Relaxed structures: YTaO4

In YTaO4, one Ta atom in 4 was replaced by Re, Ir or Bi. All runs used one cell of 24 atoms, in which the atoms and the lattice relaxed.

Re substituting for Ta in YTaO4 (C2/c), 1 in 4, spin-polarized, relaxed in HSE06:
24
Lattice="0.2086 -5.4753 3.8456 0.2086 5.4753 3.8456 -6.9314 0 -0.0141" pbc="T T T"
O -2.5 -0.328 0.822
Re -4.28 1.031 0.953
O -6.06 -0.328 1.083
O -4.538 -2.275 2.5
O -1.056 3.187 2.522
O -4.143 0.346 2.727
Y -2.458 -1.464 2.892
Ta -5.916 -1.09 2.872
Y -5.894 4.011 2.859
O -0.765 0.338 3.022
O -0.364 -2.288 3.243
O -3.813 3.2 3.251
O -6.163 2.294 4.446
O -2.731 -3.194 4.462
O -5.737 -0.337 4.658
Y -0.606 -4.025 4.805
Ta -0.606 1.093 4.805
Y -4.071 1.473 4.798
O -2.406 -0.337 4.938
O -5.412 -3.194 5.134
O -1.98 2.294 5.15
O -0.447 0.338 6.588
Ta -2.227 -1.09 6.724
O -4 0.346 6.869

Re substituting for Ta in YTaO4 (C2/c), 1 in 4, spin-polarized, relaxed in PBEsol:
24
Lattice="0.201 -5.4486 3.839 0.201 5.4486 3.839 -6.9019 0 -0.002" pbc="T T T"
O -2.487 -0.321 0.833
Re -4.263 1.022 0.958
O -6.04 -0.321 1.084
O -4.519 -2.279 2.5
O -1.053 3.153 2.512
O -4.13 0.342 2.742
Y -2.452 -1.454 2.89
Ta -5.898 -1.085 2.88
Y -5.874 3.995 2.866
O -0.77 0.329 3.009
O -0.371 -2.296 3.246
O -3.806 3.17 3.256
O -6.142 2.301 4.448
O -2.728 -3.163 4.452
O -5.72 -0.328 4.67
Y -0.611 -4.011 4.798
Ta -0.611 1.086 4.798
Y -4.062 1.464 4.797
O -2.404 -0.328 4.925
O -5.397 -3.163 5.143
O -1.983 2.301 5.147
O -0.453 0.329 6.588
Ta -2.227 -1.085 6.715
O -3.995 0.342 6.853

Re substituting for Ta in YTaO4 (C2/c), 1 in 4, spin-polarized, relaxed in r2SCAN:
24
Lattice="0.2041 -5.4805 3.8456 0.2041 5.4805 3.8456 -6.9547 0 -0.0048" pbc="T T T"
O -2.495 -0.331 0.819
Re -4.296 1.045 0.958
O -6.096 -0.331 1.098
O -4.555 -2.285 2.509
O -1.061 3.182 2.524
O -4.15 0.346 2.731
Y -2.469 -1.456 2.893
Ta -5.94 -1.103 2.882
Y -5.919 4.024 2.87
O -0.784 0.339 3.029
O -0.371 -2.299 3.243
O -3.832 3.196 3.254
O -2.742 -3.188 4.465
O -6.188 2.304 4.457
O -5.752 -0.339 4.661
Y -0.614 -4.038 4.806
Ta -0.614 1.106 4.806
Y -4.092 1.466 4.804
O -2.431 -0.339 4.947
O -5.441 -3.188 5.143
O -1.995 2.304 5.151
O -0.445 0.339 6.583
Ta -2.243 -1.103 6.726
O -4.033 0.346 6.876

Ir substituting for Ta in YTaO4 (C2/c), 1 in 4, spin-polarized, relaxed in HSE06:
24
Lattice="0.2222 -5.4636 3.8794 0.2222 5.4636 3.8794 -6.9027 0 -0.04" pbc="T T T"
O -2.539 -0.351 0.833
Ir -4.259 0.939 0.945
O -5.978 -0.351 1.057
O -4.5 -2.236 2.514
O -1.054 3.185 2.526
O -4.14 0.424 2.807
Y -5.856 3.993 2.846
Y -2.439 -1.47 2.923
Ta -5.876 -1.061 2.889
O -0.726 0.339 3.035
O -0.338 -2.279 3.283
O -3.795 3.228 3.255
O -2.688 -3.252 4.482
O -6.132 2.294 4.456
O -5.719 -0.347 4.696
Y -0.585 -4.031 4.844
Ta -0.585 1.075 4.844
Y -4.036 1.507 4.824
O -2.354 -0.347 4.952
O -5.385 -3.252 5.166
O -1.941 2.294 5.192
O -0.444 0.339 6.654
Ta -2.196 -1.061 6.759
O -3.933 0.424 6.842

Ir substituting for Ta in YTaO4 (C2/c), 1 in 4, spin-polarized, relaxed in PBEsol:
24
Lattice="0.2153 -5.4335 3.8762 0.2153 5.4335 3.8762 -6.875 0 -0.0293" pbc="T T T"
O -2.524 -0.348 0.841
Ir -4.243 0.935 0.951
O -5.962 -0.348 1.06
O -4.483 -2.243 2.516
O -1.049 3.148 2.521
O -4.125 0.416 2.823
Y -2.435 -1.458 2.924
Ta -5.858 -1.059 2.899
Y -5.836 3.975 2.853
O -0.733 0.332 3.027
O -0.347 -2.285 3.286
O -3.788 3.191 3.262
O -2.677 -3.21 4.477
O -6.111 2.3 4.46
O -5.698 -0.338 4.709
Y -0.59 -4.013 4.842
Ta -0.59 1.069 4.842
Y -4.028 1.495 4.827
O -2.357 -0.338 4.945
O -5.379 -3.21 5.177
O -1.944 2.3 5.194
O -0.447 0.332 6.656
Ta -2.198 -1.059 6.755
O -3.93 0.416 6.831

Ir substituting for Ta in YTaO4 (C2/c), 1 in 4, spin-polarized, relaxed in r2SCAN:
24
Lattice="0.2189 -5.4668 3.8842 0.2189 5.4668 3.8842 -6.9209 0 -0.0331" pbc="T T T"
O -2.531 -0.354 0.83
Ir -4.271 0.945 0.95
O -6.01 -0.354 1.07
O -4.516 -2.244 2.522
O -1.057 3.176 2.531
O -4.14 0.425 2.817
Y -2.451 -1.464 2.93
Ta -5.899 -1.073 2.901
Y -5.872 4.003 2.855
O -0.742 0.339 3.046
O -0.345 -2.291 3.287
O -3.807 3.223 3.263
O -2.695 -3.24 4.482
O -6.152 2.303 4.47
O -5.729 -0.347 4.702
Y -4.052 1.503 4.835
Y -0.592 -4.042 4.851
Ta -0.592 1.086 4.851
O -2.375 -0.347 4.967
O -5.409 -3.24 5.187
O -1.952 2.303 5.199
O -0.441 0.339 6.657
Ta -2.205 -1.073 6.768
O -3.964 0.425 6.852

Bi substituting for Ta in YTaO4 (C2/c), 1 in 4, relaxed in HSE06:
24
Lattice="0.193 -5.5011 3.8467 0.193 5.5011 3.8467 -7.0516 0 0.0202" pbc="T T T"
O -2.519 -0.361 0.793
Bi -4.359 1.132 0.974
O -6.199 -0.361 1.155
O -4.616 -2.303 2.583
O -1.083 3.192 2.567
O -4.186 0.322 2.823
Y -2.487 -1.454 2.885
Ta -6.035 -1.145 2.934
Y -6.037 4.047 2.91
O -0.815 0.338 3.044
O -0.39 -2.309 3.208
O -3.909 3.198 3.212
O -2.654 -3.123 4.46
O -6.286 2.294 4.494
O -5.87 -0.344 4.679
Y -0.64 -4.064 4.811
Ta -0.64 1.119 4.811
Y -4.166 1.478 4.821
O -2.462 -0.344 4.963
O -2.046 2.294 5.148
O -5.678 -3.123 5.182
O -0.466 0.338 6.578
Ta -2.297 -1.145 6.708
O -4.146 0.322 6.819

Bi substituting for Ta in YTaO4 (C2/c), 1 in 4, relaxed in PBEsol:
24
Lattice="0.1878 -5.4716 3.841 0.1878 5.4716 3.841 -7.0315 0 0.0287" pbc="T T T"
O -2.51 -0.356 0.795
Bi -4.348 1.129 0.978
O -6.185 -0.356 1.161
O -4.599 -2.313 2.589
O -1.072 3.155 2.569
Y -2.484 -1.442 2.879
Ta -6.02 -1.146 2.947
O -4.183 0.299 2.852
Y -6.023 4.03 2.918
O -0.816 0.331 3.032
O -0.404 -2.317 3.2
O -3.909 3.158 3.208
O -2.636 -3.067 4.477
O -6.267 2.301 4.497
O -5.866 -0.332 4.692
Y -0.644 -4.046 4.805
Ta -0.644 1.116 4.805
Y -4.16 1.469 4.819
O -2.454 -0.332 4.946
O -2.053 2.301 5.141
O -5.684 -3.067 5.161
O -0.472 0.331 6.578
Ta -2.3 -1.146 6.691
O -4.136 0.299 6.786

Bi substituting for Ta in YTaO4 (C2/c), 1 in 4, relaxed in r2SCAN:
24
Lattice="0.1893 -5.5059 3.8488 0.1893 5.5059 3.8488 -7.0764 0 0.0282" pbc="T T T"
O -2.522 -0.363 0.788
Bi -4.375 1.14 0.98
O -6.229 -0.363 1.172
O -4.631 -2.317 2.594
O -1.087 3.188 2.572
O -4.195 0.313 2.838
Y -2.498 -1.447 2.888
Ta -6.055 -1.161 2.947
Y -6.064 4.059 2.92
O -0.834 0.343 3.052
O -0.398 -2.318 3.208
O -3.93 3.189 3.214
O -2.659 -3.109 4.474
O -6.311 2.306 4.506
O -5.888 -0.343 4.684
Y -0.648 -4.073 4.814
Ta -0.648 1.134 4.814
Y -4.186 1.473 4.829
O -2.484 -0.343 4.973
O -5.713 -3.109 5.184
O -2.062 2.306 5.151
O -0.462 0.343 6.577
Ta -2.317 -1.161 6.71
O -4.178 0.313 6.819
